Relaxed structures: Ba4As3

A uniaxial stress strained Ba4As3 along [001]. Positive strain is tensile. The atoms and the rest of the lattice relaxed, so that the only stress is the imposed one.

Ba4As3 (I-43d), -1.5% uniaxial strain along [001], relaxed in PBEsol (Quantum ESPRESSO):
{"group": "I-42d", "cell": {"a": 9.865, "c": 9.684}, "sites": [["As", "4b", 0, 0, 0.5], ["As", "8d", 0.1253, 0.75, 0.125], ["Ba", "16e", 0.0708, 0.6783, 0.4468]]}

Ba4As3 (I-43d), -3% uniaxial strain along [001], relaxed in PBEsol (Quantum ESPRESSO):
{"group": "I-42d", "cell": {"a": 9.901, "c": 9.536}, "sites": [["As", "4b", 0, 0, 0.5], ["As", "8d", 0.1258, 0.75, 0.125], ["Ba", "16e", 0.0706, 0.6778, 0.4475]]}

Ba4As3 (I-43d), -4.5% uniaxial strain along [001], relaxed in PBEsol (Quantum ESPRESSO):
{"group": "I-42d", "cell": {"a": 9.94, "c": 9.389}, "sites": [["As", "4b", 0, 0, 0.5], ["As", "8d", 0.1263, 0.75, 0.125], ["Ba", "16e", 0.0703, 0.6772, 0.4483]]}

Ba4As3 (I-43d), -4.5% uniaxial strain along [001], other dimensions held, relaxed in PBEsol (Quantum ESPRESSO):
{"group": "I-42d", "cell": {"a": 9.831, "c": 9.389}, "sites": [["As", "4b", 0, 0, 0.5], ["As", "8d", 0.1256, 0.75, 0.125], ["Ba", "16e", 0.0715, 0.6765, 0.4489]]}
